Relaxed structures from a DFT study of interstitial Ti in ZrO2 (P21/c)

They can include metastable forms and reference structures, such as a clean host or a free molecule. Learned potentials proposed many of the starting structures, and made any amorphous part.

A periodic cell (O48TiZr24, charge +1, net moment 1 μB), relaxed in DD-RSH-CAM:
73
Lattice="6.0144 -5.2253 -5.2696 6.0144 5.2253 -5.2696 3.4302 0 10.5104" pbc="T T T"
O 8.559 0.877 -7.083
Zr 10.408 -0.246 -6.962
Zr 7.323 -2.886 -6.397
Zr 7.28 2.44 -6.359
O 9.098 -1.817 -6.14
O 10.868 1.22 -5.394
Ti 8.496 -0.062 -5.3
O 6.367 -1.262 -5.162
O 11.423 -1.329 -5.164
O 6.229 3.946 -5.18
O 8.138 -3.533 -4.492
O 8.085 1.705 -4.436
Zr 9.877 -2.49 -4.176
Zr 9.845 2.827 -4.146
Zr 12.055 0.181 -3.75
O 8.607 -0.905 -3.469
Zr 6.733 0.193 -3.54
O 5.404 -3.904 -2.79
O 10.49 1.312 -2.762
O 5.234 1.367 -2.672
O 5.902 3.817 -2.58
O 5.744 -1.383 -2.476
O 10.929 -1.371 -2.532
O 12.816 0.88 -1.864
O 7.678 -4.365 -1.847
O 2.473 0.82 -1.829
O 7.652 0.855 -1.786
Zr 14.517 -0.23 -1.564
Zr 4.173 -0.249 -1.493
Zr 9.395 -0.236 -1.53
Zr 6.496 -2.867 -1.088
Zr 6.474 2.382 -1.073
O 8.188 -1.751 -0.82
O 3.008 -1.749 -0.767
O 8.209 3.474 -0.791
O 4.921 1.223 -0.081
O 10.1 1.243 -0.132
O 5.355 -1.309 0.137
O 10.502 -1.286 0.1
O 7.218 -3.53 0.772
O 7.249 1.695 0.806
O 12.413 1.708 0.791
Zr 8.955 -2.42 1.081
Zr 8.947 2.817 1.088
Zr 0.954 0.191 1.502
Zr 6.078 0.179 1.54
Zr 11.202 0.19 1.497
O 2.653 -0.903 1.838
O 7.782 -0.926 1.838
O 12.941 -0.892 1.766
O 7.752 4.314 1.826
O 9.631 -3.9 2.473
O 4.513 1.311 2.513
O 9.661 1.32 2.508
O 10.116 -1.357 2.728
O 10.063 3.863 2.726
O 4.954 -1.373 2.77
O 6.826 0.86 3.421
Zr 3.375 -0.248 3.744
Zr 8.548 -0.222 3.716
Zr 5.635 -2.849 4.16
Zr 5.632 2.362 4.154
O 7.329 3.485 4.442
O 7.389 -1.746 4.474
O 9.221 -3.973 5.113
O 4.056 1.245 5.123
O 9.156 1.281 5.153
O 4.513 -1.296 5.387
O 6.362 1.711 6.045
Zr 8.092 -2.419 6.33
Zr 8.097 2.797 6.326
Zr 5.195 0.194 6.768
O 6.912 -0.911 7.086

A periodic cell (O48TiZr24), relaxed in DD-RSH-CAM:
73
Lattice="6.0144 -5.2253 -5.2696 6.0144 5.2253 -5.2696 3.4302 0 10.5104" pbc="T T T"
O 8.527 0.9 -7.123
Zr 10.226 -0.21 -6.767
Zr 7.32 -2.78 -6.363
Zr 7.338 2.369 -6.383
O 9.045 -1.707 -6.051
O 10.97 1.25 -5.378
O 6.243 -1.243 -5.21
O 11.4 -1.262 -5.14
O 6.253 3.972 -5.14
O 8.152 1.741 -4.534
O 8.066 -3.404 -4.396
Zr 9.855 -2.347 -4.149
Zr 7.002 0.248 -3.805
Zr 12.099 0.23 -3.743
Zr 6.783 -5.015 -3.594
O 8.702 -0.817 -3.459
O 5.42 1.349 -2.805
O 5.267 -3.845 -2.703
O 10.577 1.345 -2.745
O 5.94 -1.4 -2.645
O 10.978 -1.36 -2.511
O 5.746 3.875 -2.475
O 7.686 0.886 -1.861
O 12.884 0.903 -1.864
O 7.681 -4.383 -1.809
O 2.583 0.859 -1.755
Zr 4.464 -0.235 -1.708
Zr 14.562 -0.219 -1.55
Zr 9.409 -0.208 -1.544
Zr 6.523 -2.835 -1.116
Zr 6.494 2.381 -1.087
O 8.286 -1.764 -0.842
O 3.07 -1.667 -0.822
O 8.184 3.489 -0.796
O 4.791 1.282 -0.133
O 10.076 1.266 -0.144
O 5.618 -1.34 -0.011
O 10.551 -1.267 0.117
Ti 2.814 0.055 0.137
O 7.301 -3.541 0.776
O 7.192 1.708 0.758
O 12.409 1.711 0.75
Zr 3.922 -2.354 1.04
Zr 8.97 -2.384 1.077
Zr 8.933 2.811 1.086
Zr 5.964 0.161 1.489
Zr 11.22 0.221 1.493
O 7.754 -0.918 1.812
O 12.923 -0.89 1.822
O 7.784 4.306 1.849
O 2.503 -0.956 1.857
O 9.703 -3.893 2.503
O 4.43 1.325 2.496
O 9.64 1.341 2.468
O 10.084 -1.342 2.72
O 10.118 3.88 2.747
O 4.948 -1.332 2.75
O 6.795 0.904 3.383
Zr 3.378 -0.237 3.747
Zr 8.498 -0.216 3.672
Zr 5.637 -2.852 4.145
Zr 5.634 2.377 4.15
O 7.329 -1.708 4.441
O 7.348 3.507 4.47
O 9.187 -3.924 5.128
O 4.1 1.24 5.133
O 9.225 1.283 5.082
O 4.489 -1.282 5.393
O 6.403 1.707 6.064
Zr 8.131 -2.404 6.296
Zr 8.091 2.845 6.335
Zr 5.208 0.194 6.784
O 6.944 -0.897 7.047

A periodic cell (O48TiZr24, charge -1, net moment 1 μB), relaxed in DD-RSH-CAM:
73
Lattice="6.0144 -5.2253 -5.2696 6.0144 5.2253 -5.2696 3.4302 0 10.5104" pbc="T T T"
O 8.538 0.939 -7.124
Zr 10.246 -0.191 -6.784
Zr 7.335 -2.8 -6.365
Zr 7.359 2.405 -6.348
O 9.052 -1.683 -6.056
O 10.973 1.257 -5.39
O 6.238 -1.24 -5.22
O 11.415 -1.235 -5.153
O 6.137 3.927 -5.129
O 8.148 1.754 -4.527
O 8.036 -3.336 -4.381
Zr 9.849 -2.3 -4.165
Zr 12.105 0.234 -3.753
Zr 6.989 0.253 -3.814
Zr 6.798 -5.048 -3.655
O 8.707 -0.778 -3.465
O 5.42 1.348 -2.824
O 5.258 -3.856 -2.726
O 5.96 -1.407 -2.661
O 10.591 1.331 -2.745
O 10.973 -1.371 -2.514
O 5.732 3.86 -2.477
O 7.694 0.893 -1.87
O 12.89 0.909 -1.872
O 7.672 -4.406 -1.831
Zr 4.454 -0.245 -1.706
O 2.596 0.878 -1.715
Zr 9.403 -0.209 -1.55
Zr 14.549 -0.237 -1.536
Zr 6.525 -2.851 -1.158
Zr 6.473 2.363 -1.084
O 8.298 -1.778 -0.861
O 8.183 3.482 -0.787
O 3.044 -1.574 -0.736
O 4.808 1.314 -0.148
O 10.078 1.263 -0.147
O 5.664 -1.372 -0.031
O 10.545 -1.268 0.122
Ti 3.045 0.212 0.319
O 12.418 1.695 0.745
O 7.309 -3.558 0.756
O 7.2 1.7 0.754
Zr 3.95 -2.336 1.045
Zr 8.973 -2.392 1.068
Zr 8.919 2.802 1.087
Zr 5.945 0.136 1.466
Zr 11.211 0.23 1.503
O 7.763 -0.949 1.817
O 12.898 -0.895 1.83
O 2.527 -0.972 1.873
O 7.78 4.297 1.859
O 4.369 1.296 2.428
O 9.709 -3.896 2.496
O 9.636 1.339 2.463
O 10.092 -1.345 2.724
O 4.964 -1.357 2.782
O 10.112 3.885 2.771
O 6.777 0.897 3.377
Zr 3.364 -0.255 3.746
Zr 8.5 -0.216 3.666
Zr 5.618 2.359 4.137
Zr 5.642 -2.857 4.152
O 7.329 -1.706 4.448
O 7.29 3.505 4.468
O 9.181 -3.928 5.101
O 4.092 1.23 5.119
O 9.229 1.282 5.073
O 4.487 -1.294 5.412
O 6.384 1.681 6.057
Zr 8.148 -2.408 6.296
Zr 8.06 2.834 6.346
Zr 5.202 0.175 6.799
O 6.922 -0.932 7.057

A periodic cell (O48TiZr24, charge -2), relaxed in DD-RSH-CAM:
73
Lattice="6.0144 -5.2253 -5.2696 6.0144 5.2253 -5.2696 3.4302 0 10.5104" pbc="T T T"
O 8.52 0.924 -7.103
Zr 10.245 -0.194 -6.777
Zr 7.345 -2.888 -6.307
Zr 7.362 2.423 -6.337
O 9.063 -1.693 -6.043
O 10.973 1.258 -5.376
O 6.231 -1.246 -5.215
O 11.429 -1.228 -5.146
O 6.087 3.885 -5.119
O 8.142 1.776 -4.513
O 8.035 -3.309 -4.333
Zr 9.85 -2.296 -4.167
Zr 6.989 0.25 -3.826
Zr 6.786 -5.034 -3.712
Zr 12.114 0.239 -3.736
O 8.725 -0.753 -3.47
O 5.45 1.352 -2.835
O 5.234 -3.852 -2.705
O 5.995 -1.415 -2.663
O 10.593 1.341 -2.742
O 10.976 -1.368 -2.512
O 5.719 3.854 -2.468
O 7.695 0.89 -1.862
O 12.892 0.91 -1.863
O 7.661 -4.404 -1.837
O 2.696 0.912 -1.784
Zr 4.465 -0.239 -1.729
Zr 9.401 -0.208 -1.547
Zr 14.587 -0.232 -1.522
Zr 6.519 -2.856 -1.157
Zr 6.47 2.367 -1.091
O 8.305 -1.78 -0.859
O 3.064 -1.598 -0.769
O 8.185 3.481 -0.798
O 4.811 1.316 -0.144
O 10.067 1.261 -0.148
O 5.683 -1.365 -0.022
O 10.546 -1.269 0.125
Ti 3.026 0.241 0.262
O 7.317 -3.562 0.762
O 7.201 1.704 0.755
O 12.383 1.708 0.764
Zr 3.949 -2.319 1.03
Zr 8.985 -2.397 1.077
Zr 8.922 2.804 1.085
Zr 5.95 0.136 1.465
Zr 11.199 0.225 1.516
O 7.762 -0.955 1.814
O 2.525 -0.94 1.84
O 12.889 -0.892 1.838
O 7.792 4.297 1.865
O 4.374 1.3 2.426
O 9.712 -3.926 2.51
O 9.627 1.336 2.46
O 10.082 -1.37 2.722
O 4.954 -1.35 2.775
O 10.134 3.876 2.758
O 6.782 0.893 3.37
Zr 3.346 -0.243 3.73
Zr 8.516 -0.236 3.671
Zr 5.628 2.359 4.13
Zr 5.643 -2.857 4.159
O 7.315 -1.699 4.448
O 7.28 3.506 4.468
O 9.056 -3.902 5.137
O 4.088 1.233 5.115
O 9.233 1.263 5.071
O 4.481 -1.291 5.404
O 6.382 1.672 6.034
Zr 8.151 -2.415 6.312
Zr 8.043 2.829 6.361
Zr 5.213 0.17 6.793
O 6.927 -0.925 7.044

A periodic cell (O48TiZr24, charge +2, net moment 2 μB), relaxed in DD-RSH-CAM:
73
Lattice="6.0144 -5.2253 -5.2696 6.0144 5.2253 -5.2696 3.4302 0 10.5104" pbc="T T T"
O 8.559 0.963 -7.122
Zr 10.217 -0.189 -6.778
Zr 7.362 -2.806 -6.36
Zr 7.373 2.431 -6.363
O 9.03 -1.652 -5.998
O 10.962 1.325 -5.385
O 6.249 -1.264 -5.168
O 11.395 -1.209 -5.128
O 6.194 3.962 -5.107
O 8.167 1.694 -4.51
O 8.105 -3.487 -4.407
Zr 9.869 -2.266 -4.143
Zr 9.882 2.706 -4.149
Zr 6.986 0.221 -3.798
Zr 6.772 -5.032 -3.662
Zr 12.146 0.225 -3.73
O 8.666 -0.86 -3.396
O 5.418 1.324 -2.832
O 10.556 1.278 -2.751
O 5.31 -3.888 -2.738
O 5.901 -1.403 -2.579
O 10.958 -1.412 -2.484
O 5.772 3.887 -2.482
O 7.696 0.916 -1.863
O 12.886 0.909 -1.863
O 7.659 -4.352 -1.834
Zr 4.419 -0.222 -1.794
O 2.601 0.862 -1.678
Zr 9.393 -0.209 -1.505
Zr 14.562 -0.221 -1.529
Zr 6.545 -2.86 -1.11
Zr 6.523 2.406 -1.111
O 8.189 -1.691 -0.762
O 8.204 3.527 -0.778
O 3.012 -1.581 -0.704
O 4.895 1.356 -0.226
O 10.091 1.285 -0.136
O 10.523 -1.26 0.137
O 5.25 -1.14 0.141
Ti 3.301 0.194 0.419
O 12.431 1.695 0.745
O 7.279 -3.505 0.782
O 7.253 1.726 0.764
Zr 8.987 -2.38 1.108
Zr 8.981 2.829 1.103
Zr 6.14 0.233 1.527
Zr 11.22 0.24 1.523
O 2.555 -0.942 1.856
O 7.78 -0.9 1.856
O 12.908 -0.903 1.867
O 7.789 4.309 1.872
O 4.354 1.187 2.279
O 9.717 -3.878 2.502
O 9.651 1.35 2.483
O 4.902 -1.4 2.768
O 10.096 -1.336 2.758
O 10.112 3.899 2.764
O 6.773 0.913 3.408
Zr 8.548 -0.205 3.731
Zr 3.396 -0.235 3.761
Zr 5.653 -2.845 4.156
Zr 5.66 2.414 4.212
O 7.346 -1.704 4.456
O 7.321 3.526 4.508
O 9.232 -3.943 5.135
O 4.085 1.277 5.103
O 9.254 1.29 5.093
O 4.512 -1.254 5.411
O 6.391 1.704 6.096
Zr 8.123 -2.427 6.291
Zr 8.085 2.841 6.361
Zr 5.185 0.196 6.798
O 6.918 -0.925 7.057

A periodic cell (O48TiZr24, net moment 2 μB), relaxed in DD-RSH-CAM:
73
Lattice="6.0144 -5.2253 -5.2696 6.0144 5.2253 -5.2696 3.4302 0 10.5104" pbc="T T T"
O 8.534 0.93 -7.122
Zr 10.237 -0.196 -6.789
Zr 7.332 -2.792 -6.37
Zr 7.357 2.406 -6.361
O 9.056 -1.693 -6.057
O 10.965 1.265 -5.386
O 6.245 -1.253 -5.209
O 11.406 -1.244 -5.149
O 6.145 3.923 -5.13
O 8.155 1.735 -4.518
O 8.064 -3.365 -4.391
Zr 9.855 -2.303 -4.158
Zr 9.926 2.81 -4.203
Zr 6.983 0.236 -3.804
Zr 6.798 -5.046 -3.657
Zr 12.114 0.226 -3.748
O 8.702 -0.799 -3.456
O 10.571 1.33 -2.752
O 5.421 1.352 -2.823
O 5.267 -3.859 -2.725
O 5.956 -1.41 -2.642
O 10.969 -1.365 -2.51
O 5.747 3.866 -2.478
O 7.685 0.893 -1.862
O 12.876 0.898 -1.869
O 7.667 -4.385 -1.829
Zr 4.441 -0.237 -1.75
O 2.582 0.86 -1.717
Zr 9.399 -0.21 -1.539
Zr 14.549 -0.235 -1.536
Zr 6.516 -2.837 -1.136
Zr 6.482 2.376 -1.097
O 8.263 -1.754 -0.838
O 8.187 3.486 -0.798
O 3.05 -1.613 -0.747
O 4.83 1.285 -0.139
O 10.082 1.268 -0.148
O 5.544 -1.33 0.018
O 10.536 -1.271 0.118
Ti 3.013 0.189 0.263
O 12.416 1.7 0.742
O 7.291 -3.534 0.768
O 7.213 1.702 0.76
Zr 8.973 -2.394 1.074
Zr 8.94 2.808 1.086
Zr 6.018 0.169 1.497
Zr 11.213 0.229 1.501
O 2.563 -0.954 1.849
O 7.771 -0.914 1.812
O 12.905 -0.893 1.827
O 7.786 4.305 1.848
O 4.417 1.301 2.444
O 9.705 -3.887 2.495
O 9.64 1.343 2.466
O 10.092 -1.343 2.726
O 4.947 -1.352 2.753
O 10.111 3.885 2.76
O 6.793 0.893 3.383
Zr 3.368 -0.24 3.748
Zr 8.519 -0.213 3.685
Zr 5.647 -2.848 4.148
Zr 5.618 2.37 4.145
O 7.341 -1.717 4.433
O 7.297 3.501 4.463
O 9.191 -3.935 5.106
O 4.079 1.243 5.122
O 9.24 1.273 5.08
O 4.491 -1.284 5.397
O 6.38 1.687 6.058
Zr 8.142 -2.42 6.295
Zr 8.062 2.833 6.341
Zr 5.197 0.181 6.791
O 6.923 -0.926 7.032

A periodic cell (O48TiZr24, net moment 2 μB), relaxed in HSE06:
73
Lattice="6.0144 -5.2253 -5.2696 6.0144 5.2253 -5.2696 3.4302 0 10.5104" pbc="T T T"
O 8.522 0.906 -7.092
Zr 10.24 -0.202 -6.786
Zr 7.329 -2.797 -6.374
Zr 7.357 2.414 -6.357
O 9.068 -1.727 -6.085
O 10.944 1.265 -5.373
O 6.262 -1.25 -5.22
O 11.424 -1.242 -5.162
O 6.16 3.928 -5.144
O 8.14 1.763 -4.491
O 8.05 -3.367 -4.373
Zr 9.859 -2.319 -4.167
Zr 9.921 2.813 -4.197
Zr 6.981 0.239 -3.803
Zr 6.784 -5.042 -3.657
Zr 12.104 0.221 -3.745
O 8.72 -0.775 -3.488
O 5.416 1.362 -2.817
O 5.252 -3.85 -2.714
O 5.971 -1.415 -2.652
O 10.552 1.334 -2.74
O 10.984 -1.371 -2.522
O 5.754 3.863 -2.49
O 7.643 -4.411 -1.802
Zr 4.452 -0.237 -1.75
O 7.669 0.859 -1.835
O 12.855 0.873 -1.842
O 2.583 0.851 -1.717
Zr 9.404 -0.211 -1.544
Zr 14.554 -0.233 -1.542
Zr 6.512 -2.834 -1.128
Zr 6.483 2.379 -1.1
O 8.281 -1.785 -0.866
O 3.063 -1.623 -0.756
O 8.206 3.459 -0.818
O 4.832 1.274 -0.132
O 10.065 1.265 -0.135
O 5.551 -1.317 0.019
O 10.551 -1.268 0.105
Ti 3 0.199 0.258
O 7.272 -3.508 0.799
O 7.201 1.727 0.789
O 12.399 1.73 0.768
Zr 8.979 -2.396 1.075
Zr 8.946 2.805 1.086
Zr 6.019 0.171 1.503
Zr 11.212 0.228 1.503
O 7.791 -0.886 1.786
O 12.927 -0.864 1.799
O 7.804 4.332 1.819
O 2.544 -0.958 1.856
O 9.687 -3.889 2.503
O 4.404 1.295 2.46
O 9.63 1.348 2.481
O 4.959 -1.352 2.74
O 10.11 -1.343 2.712
O 10.13 3.886 2.745
O 6.78 0.87 3.409
Zr 3.366 -0.24 3.747
Zr 8.528 -0.209 3.684
Zr 5.64 -2.845 4.15
Zr 5.614 2.374 4.147
O 7.357 -1.739 4.403
O 7.316 3.476 4.433
O 9.175 -3.939 5.115
O 4.062 1.238 5.134
O 9.226 1.273 5.092
O 4.508 -1.279 5.385
O 6.362 1.716 6.079
Zr 8.143 -2.417 6.289
Zr 8.069 2.83 6.336
Zr 5.196 0.183 6.789
O 6.941 -0.899 7.008

A periodic cell (O48TiZr24, charge +3, atomic moments summing to 0.9 μB), relaxed in r2SCAN:
73
Lattice="6.0144 -5.2253 -5.2696 6.0144 5.2253 -5.2696 3.4302 0 10.5104" pbc="T T T"
Zr 10.493 -0.208 -6.993
O 8.502 0.824 -7.022
O 9.088 -1.709 -6.15
Ti 8.215 -0.152 -5.388
O 10.863 1.214 -5.434
O 11.407 -1.286 -5.235
O 6.45 -1.172 -5.233
O 6.243 3.982 -5.231
O 8.112 -3.451 -4.506
O 8.074 1.626 -4.502
Zr 9.886 -2.488 -4.182
Zr 9.835 2.811 -4.189
Zr 12.05 0.213 -3.789
O 8.656 -0.787 -3.621
Zr 6.614 0.269 -3.487
O 5.368 -3.878 -2.813
O 10.459 1.34 -2.785
O 5.178 1.436 -2.666
O 10.927 -1.355 -2.589
O 5.909 3.859 -2.623
O 5.76 -1.356 -2.52
O 7.642 -4.388 -1.86
O 12.772 0.869 -1.854
O 2.442 0.821 -1.818
O 7.613 0.853 -1.801
Zr 9.417 -0.192 -1.567
Zr 14.502 -0.187 -1.612
Zr 4.148 -0.24 -1.497
Zr 6.501 -2.836 -1.125
Zr 6.477 2.421 -1.066
O 3.012 -1.793 -0.852
O 8.222 -1.751 -0.928
O 8.225 3.462 -0.863
O 10.061 1.268 -0.159
O 4.879 1.244 -0.099
O 10.535 -1.25 0.043
O 5.351 -1.299 0.084
O 7.193 -3.456 0.775
O 7.208 1.76 0.819
O 12.363 1.783 0.835
Zr 8.96 -2.399 1.033
Zr 8.953 2.842 1.054
Zr 0.962 0.231 1.45
Zr 6.045 0.183 1.496
Zr 11.171 0.2 1.457
O 2.654 -0.881 1.746
O 7.804 -0.85 1.746
O 12.967 -0.811 1.735
O 7.762 4.376 1.749
O 9.595 -3.873 2.446
O 4.468 1.321 2.498
O 9.647 1.363 2.485
O 4.969 -1.361 2.71
O 10.132 -1.339 2.672
O 10.082 3.914 2.657
O 6.777 0.844 3.427
Zr 3.38 -0.226 3.703
Zr 8.506 -0.187 3.653
Zr 10.715 -2.889 4.048
Zr 5.615 -2.81 4.122
Zr 5.601 2.394 4.11
Zr 10.669 2.519 4.084
O 7.429 -1.769 4.406
O 7.344 3.476 4.366
O 9.195 -3.925 5.084
O 4.023 1.27 5.102
O 9.172 1.28 5.143
O 4.537 -1.267 5.324
O 6.327 1.79 6.05
Zr 8.06 -2.404 6.305
Zr 8.061 2.854 6.27
Zr 5.178 0.219 6.714
O 6.954 -0.813 7.012

A periodic cell (O48TiZr24, charge +1, atomic moments summing to 0.8 μB), relaxed in r2SCAN:
73
Lattice="6.0144 -5.2253 -5.2696 6.0144 5.2253 -5.2696 3.4302 0 10.5104" pbc="T T T"
O 8.491 0.865 -7.07
Zr 10.222 -0.197 -6.774
Zr 7.298 -2.741 -6.381
Zr 7.331 2.409 -6.403
O 9.069 -1.743 -6.098
O 10.928 1.27 -5.354
O 11.415 -1.254 -5.166
O 6.273 -1.215 -5.215
O 6.367 4.027 -5.177
O 8.135 1.799 -4.474
O 8.063 -3.401 -4.384
Zr 9.864 -2.35 -4.152
Zr 9.912 2.799 -4.185
Zr 6.988 0.256 -3.796
Zr 12.094 0.228 -3.744
Zr 6.752 -4.974 -3.579
O 8.722 -0.78 -3.499
O 5.406 1.393 -2.792
O 5.233 -3.805 -2.678
O 10.521 1.363 -2.739
O 5.964 -1.378 -2.63
O 11.009 -1.33 -2.532
O 5.779 3.893 -2.5
O 7.644 -4.373 -1.759
O 2.555 0.882 -1.803
O 7.649 0.856 -1.808
O 12.83 0.867 -1.815
Zr 4.456 -0.201 -1.742
Zr 14.582 -0.175 -1.562
Zr 9.412 -0.191 -1.538
Zr 6.496 -2.799 -1.094
Zr 6.492 2.419 -1.1
O 8.271 -1.761 -0.863
O 3.104 -1.712 -0.869
O 8.222 3.47 -0.865
O 4.75 1.239 -0.097
O 10.053 1.292 -0.133
O 5.48 -1.268 0.048
Ti 2.684 0.062 0.031
O 10.573 -1.241 0.086
O 7.24 -3.441 0.838
O 7.17 1.789 0.805
O 12.37 1.801 0.8
Zr 8.977 -2.366 1.079
Zr 8.966 2.844 1.074
Zr 6.036 0.216 1.516
Zr 11.214 0.246 1.487
O 2.59 -0.87 1.812
O 7.802 -0.816 1.761
O 12.969 -0.806 1.76
O 7.824 4.392 1.78
O 9.657 -3.853 2.51
O 4.449 1.359 2.527
O 9.617 1.378 2.482
O 4.963 -1.318 2.71
O 10.115 -1.311 2.694
O 10.152 3.909 2.7
O 6.787 0.882 3.439
Zr 3.398 -0.195 3.743
Zr 8.533 -0.175 3.691
Zr 5.637 -2.812 4.14
Zr 5.636 2.425 4.149
O 7.378 -1.738 4.375
O 7.419 3.486 4.411
O 9.165 -3.909 5.148
O 4.068 1.282 5.149
O 9.216 1.312 5.11
O 4.526 -1.242 5.348
O 6.385 1.796 6.091
Zr 8.13 -2.384 6.299
Zr 8.115 2.867 6.321
Zr 5.197 0.237 6.756
O 6.974 -0.816 6.973
